HfFeNi4 (R3m)

HfFeNi4 was modelled from HfFe5 (F-43m) by replacing 80% of the Fe by Ni in an ordered pattern.

The geometry is from r2SCAN (our DFT code, 500 eV cutoff) under symmetry constraints. Values from the hybrid HSE06 (our DFT code), PBEsol (our DFT code) and the machine-learned potential PET-OMat-S follow a separate relaxation.

Computing times, on virtual CPUs of a shared AMD EPYC server
Method | k-points | One run
r2SCAN (our DFT code) | 10×10×10 | 3.3 min on 1 CPU
PBEsol (our DFT code) | 10×10×10 | 2.2 min on 1 CPU
HSE06 (our DFT code) | 8×8×8 | 1.8 min on 12 CPUs
HSE12s (our DFT code) | 8×8×8 | 2.1 min on 12 CPUs
RPA@PBEsol (VASP) | n/a | not given
PET-OMat-S | n/a | under 1 s on 1 CPU
PBEsol+DMFT (w2dynamics) | 10×10×10 | not given
One run is the wall time to compute the 6-atom cell from scratch, at fixed geometry with those k-points, plus any analysis of its bands, orbitals and charges, which differs between methods. The RPA's time for a cell covers about twenty starts of its program, on the primitive cell and several k-meshes, which count as one run. DMFT's k-points and times are for primitive cells, which can have fewer atoms, and one run covers its bands and all the iterations of its loop.

r2SCAN tends to overstate a metal's moments. HSE06 tends to make a metal's bands too wide and its moments too large, so a GGA is often nearer to measurement. The density of states is a broadened average over interpolated bands, and can be 20% or more from the value at the Fermi level itself. The spins were started parallel, and another order may lie lower.

The crystal is trigonal (R3m). Its primitive cell in POSCAR format:
HfFeNi4
1.0
-2.3929 -2.2697 3.297
0 -4.6626 -0.0871
2.3929 -2.2697 3.297
Ni Fe Hf
4 1 1
Direct
0.7464 0.7464 0.7464
0.3779 0.8737 0.3779
0.3779 0.3779 0.8737
0.8737 0.3779 0.3779
0.3778 0.3778 0.3778
0.9964 0.9964 0.9964

Property | r2SCAN | HSE06 | PBEsol | PET-OMat-S
Formation energy (eV/atom) | −0.266 | −0.299 | −0.284 | −0.276
Spin moment per atom (μB) | 0.71 | 0.87 | 0.61 | n/a
Volume per atom (Å³) | 12.42 | 12.82 | 12.14 | 12.60
Bulk modulus (GPa) | 192 | n/a | 204 | 177
Density of states within 0.4 eV of E_F (states/eV per atom) | 0.69 | 0.38 | 0.97 | n/a
Shear modulus (GPa) | 91 | n/a | 90 | 77
Debye temperature from elasticity (K) | 425 | n/a | 421 | 392

It has no band gap in r2SCAN. It has none in HSE06 either. Dynamical mean-field theory (PBEsol+DMFT in w2dynamics; U = 6.6 eV and J = 0.82 eV on Fe d; U = 8.5 eV and J = 0.93 eV on Ni d) describes the paramagnet at 600 K. Such results depend on U and J. The paramagnet is a bad metal, in which d electrons of Fe scatter too strongly to form quasiparticles, so it has no mass enhancement. It has unscreened d moments of up to 2.1 μB.

At 0 K, PBEsol finds no imaginary vibration at the zone centre. Its r2SCAN energy of mixing from HfFe5 and HfNi5 in the F-43m structure is +13 meV/atom. The RPA's numerical error is about 5 meV per atom in a crystal with a clear gap and 15 in one without (40 in a magnetic metal), or at times three times that, so it doesn't resolve smaller differences. Its formation energies count from magnetic elements whose own energies can be 0.1 to 0.2 eV per atom off. Between two structures, the frozen 4f shell of Hf can add up to 5 meV per atom for each 1% by which their volumes differ. In RPA@PBEsol (VASP), at the r2SCAN geometry and so with some strain energy, this crystal's formation energy from the elements is −0.263 eV/atom, and its energy of mixing from HfFe5 and HfNi5 in the F-43m structure is 7.8 meV/atom.